Relaxed structures: MgPt3

Films of MgPt3 were cut with (111) or (311) faces. Each has the bulk's composition, and bare surfaces. The in-plane lattice was held at the bulk's, and all atoms relaxed.

The (111) surface of MgPt3 (Pm-3m), 11.3 Å film, relaxed in r2SCAN:
20
Lattice="5.5562 0 0 -2.7781 4.8118 0 0 0 22.0311" pbc="T T F"
Mg 2.778 1.604 6.373
Pt 0 1.622 6.537
Pt -1.373 4.001 6.537
Pt 1.373 4.001 6.537
Mg 0 3.208 8.748
Pt 1.394 0.805 8.782
Pt 4.162 0.805 8.782
Pt 2.778 3.202 8.782
Mg 0 0 11.016
Pt 2.778 0 11.016
Pt -1.389 2.406 11.016
Pt 1.389 2.406 11.016
Pt 0 1.609 13.249
Pt -1.384 4.007 13.249
Pt 1.384 4.007 13.249
Mg 2.778 1.604 13.283
Pt 1.405 0.811 15.494
Pt 4.151 0.811 15.494
Pt 2.778 3.189 15.494
Mg 0 3.208 15.658

The (111) surface of MgPt3 (Pm-3m), 11.3 Å film, relaxed in PBEsol:
20
Lattice="5.5304 0 0 -2.7652 4.7895 0 0 0 22.0311" pbc="T T F"
Mg 2.765 1.596 6.363
Pt 0 1.613 6.563
Pt -1.368 3.983 6.563
Pt 1.368 3.983 6.563
Pt 1.389 0.802 8.788
Pt 4.141 0.802 8.788
Mg 0 3.193 8.766
Pt 2.765 3.185 8.788
Mg 0 0 11.016
Pt 2.765 0 11.016
Pt -1.383 2.395 11.016
Pt 1.383 2.395 11.016
Pt 0 1.604 13.243
Pt -1.376 3.987 13.243
Pt 1.376 3.987 13.243
Mg 2.765 1.596 13.265
Pt 1.397 0.807 15.468
Pt 4.133 0.807 15.468
Pt 2.765 3.176 15.468
Mg 0 3.193 15.668

The (311) surface of MgPt3 (Pm-3m), 10.6 Å film, relaxed in r2SCAN:
36
Lattice="5.5562 0 0 -2.7781 9.214 0 0 0 22.4327" pbc="T T F"
Mg 0 6.665 6.507
Pt 2.778 6.811 6.605
Pt 1.364 2.1 6.653
Pt 4.192 2.1 6.653
Mg 2.778 4.255 7.459
Pt 0 4.177 7.634
Pt -1.353 8.807 7.673
Pt 1.353 8.807 7.673
Mg 0 1.664 8.907
Pt 2.778 1.655 8.901
Pt -1.38 6.252 8.85
Pt 1.38 6.252 8.85
Pt 1.402 3.777 10.037
Pt 4.155 3.777 10.037
Pt 2.778 8.349 10.044
Mg 0 8.356 10.032
Pt 1.389 1.256 11.216
Pt 4.167 1.256 11.216
Pt 0 5.863 11.216
Mg 2.778 5.863 11.216
Mg 0 3.371 12.401
Pt 2.778 3.378 12.389
Pt -1.402 7.95 12.396
Pt 1.402 7.95 12.396
Mg 2.778 0.849 13.526
Pt 0 0.858 13.532
Pt -1.38 5.475 13.582
Pt 1.38 5.475 13.582
Pt 1.353 2.92 14.76
Pt 4.203 2.92 14.76
Pt 0 7.55 14.799
Mg 2.778 7.472 14.974
Pt 1.414 0.413 15.779
Pt 4.142 0.413 15.779
Pt 2.778 4.916 15.827
Mg 0 5.062 15.926

The (311) surface of MgPt3 (Pm-3m), 10.6 Å film, relaxed in PBEsol:
36
Lattice="5.5304 0 0 -2.7652 9.1711 0 0 0 22.4327" pbc="T T F"
Mg 0 6.633 6.499
Pt 2.765 6.786 6.635
Pt 1.359 2.079 6.671
Pt 4.171 2.079 6.671
Mg 2.765 4.231 7.479
Pt 0 4.149 7.656
Pt -1.348 8.766 7.694
Pt 1.348 8.766 7.694
Pt 2.765 1.65 8.91
Mg 0 1.654 8.92
Pt -1.369 6.226 8.861
Pt 1.369 6.226 8.861
Pt 1.396 3.76 10.037
Pt 4.134 3.76 10.037
Mg 0 8.318 10.045
Pt 2.765 8.31 10.052
Pt 1.383 1.251 11.216
Pt 4.148 1.251 11.216
Pt 0 5.836 11.216
Mg 2.765 5.836 11.216
Mg 0 3.354 12.388
Pt 2.765 3.363 12.381
Pt -1.396 7.912 12.395
Pt 1.396 7.912 12.395
Mg 2.765 0.847 13.513
Pt 0 0.852 13.523
Pt -1.369 5.446 13.572
Pt 1.369 5.446 13.572
Pt 1.348 2.906 14.739
Pt 4.183 2.906 14.739
Pt 0 7.523 14.776
Mg 2.765 7.441 14.953
Pt 1.406 0.422 15.762
Pt 4.124 0.422 15.762
Pt 2.765 4.887 15.798
Mg 0 5.04 15.934
